Relaxed structures: Hf2TiS6

Sheets with different numbers of (001) layers were taken from layered Hf2TiS6, stacked as in the bulk. Indices refer to the conventional cell of the ordered crystal (C2/m). On the hexagonal axes of the simpler crystal in which Ti and Hf aren't told apart, (001) is of the type {0001}. Each sheet stands free in vacuum, and its atoms and in-plane lattice relaxed.

Hf2TiS6 (C2/m), relaxed in r2SCAN+D3(BJ) (VASP):
{"group": "C2/m", "cell": {"a": 18.448, "b": 3.556, "c": 5.803, "beta": 90.08}, "sites": [["Hf", "4i", 0.1647, 0.5, 0.9989], ["S", "4i", 0.0513, 0.5, 0.7596], ["S", "4i", 0.107, 0, 0.2457], ["S", "4i", 0.222, 0, 0.7504], ["Ti", "2a", 0, 0, 0]]}

Hf2TiS6 (C2/m), relaxed in PBE+D3(BJ) (VASP):
{"group": "C2/m", "cell": {"a": 18.305, "b": 3.53, "c": 5.681, "beta": 90.09}, "sites": [["Hf", "4i", 0.1645, 0.5, 0.9994], ["S", "4i", 0.051, 0.5, 0.7512], ["S", "4i", 0.1066, 0, 0.2553], ["S", "4i", 0.2219, 0, 0.7417], ["Ti", "2a", 0, 0, 0]]}

Hf2TiS6 (C2/m), relaxed in LDA (SIESTA):
{"group": "C2/m", "cell": {"a": 18.099, "b": 3.49, "c": 5.589, "beta": 90.07}, "sites": [["Hf", "4i", 0.1645, 0.5, 0.9988], ["S", "4i", 0.0511, 0.5, 0.747], ["S", "4i", 0.1068, 0, 0.2584], ["S", "4i", 0.2222, 0, 0.7383], ["Ti", "2a", 0, 0, 0]]}

A sheet of Hf2TiS6 (C2/m), 1 layer, relaxed in r2SCAN+D3(BJ) (VASP):
9
Lattice="3.5631 -0.0007 0 -1.7797 9.2396 0 0 0 15.9346" pbc="T T F"
S 0.001 4.116 6.509
S 1.782 0.945 6.568
S 1.783 7.257 6.554
Hf 1.782 3.044 7.945
Ti 0 0 7.967
Hf 0.001 6.195 7.989
S 0 1.982 9.381
S 1.783 5.123 9.425
S 0.002 8.293 9.367

A sheet of Hf2TiS6 (C2/m), 1 layer, relaxed in LDA (SIESTA):
9
Lattice="3.4965 -0.0007 0 -1.7464 9.0649 0 0 0 15.9346" pbc="T T F"
S 0.001 4.043 6.5
S 1.75 7.121 6.544
S 1.748 0.922 6.557
Hf 1.749 2.984 7.942
Ti 0 0 7.967
Hf 0.001 6.081 7.993
S 0 1.943 9.39
S 1.749 5.021 9.435
S 0.002 8.142 9.378

A sheet of Hf2TiS6 (C2/m), 2 layers, relaxed in r2SCAN+D3(BJ) (VASP):
18
Lattice="3.5595 -0.0008 0 -1.7781 9.2308 0 0 0 21.6166" pbc="T T F"
S 0.002 4.107 6.426
S 1.781 0.944 6.495
S 1.782 7.259 6.468
Ti 0.001 0.003 7.9
Hf 1.782 3.042 7.868
Hf 0.002 6.191 7.896
S 0.002 1.982 9.308
S 1.782 5.124 9.335
S 0.003 8.28 9.29
S 1.781 0.944 12.327
S 0.002 4.1 12.282
S 1.782 7.243 12.308
Hf 1.782 3.034 13.72
Hf 0.002 6.183 13.749
Ti -1.777 9.222 13.716
S 0.002 1.966 15.149
S 0.003 8.28 15.122
S 1.782 5.117 15.19

A sheet of Hf2TiS6 (C2/m), 2 layers, relaxed in PBE+D3(BJ) (VASP):
18
Lattice="3.5357 -0.0008 0 -1.7663 9.166 0 0 0 21.6166" pbc="T T F"
S 1.769 0.93 6.543
S 0.002 4.077 6.465
S 1.77 7.216 6.509
Hf 1.77 3.017 7.93
Ti 0.001 0.005 7.972
Hf 0.002 6.151 7.956
S 0.001 1.965 9.395
S 1.77 5.088 9.415
S 0.002 8.225 9.374
S 1.769 0.934 12.242
S 0.002 4.072 12.202
S 1.771 7.195 12.221
Ti 1.771 9.154 13.645
Hf 1.77 3.009 13.661
Hf 0.002 6.142 13.686
S 0.002 1.944 15.108
S 0.003 8.23 15.074
S 1.77 5.083 15.151

A sheet of Hf2TiS6 (C2/m), 2 layers, relaxed in LDA (SIESTA) (doubtful: the cells may differ in a second way, such as a distortion that only some of them made, so their differences needn't come from the stated change):
18
Lattice="3.4923 -0.0016 0 -1.7467 9.0616 0 0 0 21.6166" pbc="T T F"
S 0.002 4.032 6.542
S 1.76 0.92 6.612
S 1.746 7.131 6.584
Ti 3.448 0.004 8.034
Hf 1.749 2.982 7.992
Hf 0.004 6.079 8.018
S 0.014 8.126 9.441
S -0.002 1.944 9.453
S 1.749 5.026 9.472
S -0.001 4.029 12.144
S 1.734 0.929 12.176
S 1.75 7.111 12.163
Hf 1.744 2.976 13.599
Hf -0.001 6.072 13.624
Ti -1.7 9.051 13.583
S 0.002 1.923 15.033
S -0.012 8.134 15.005
S 1.746 5.022 15.074
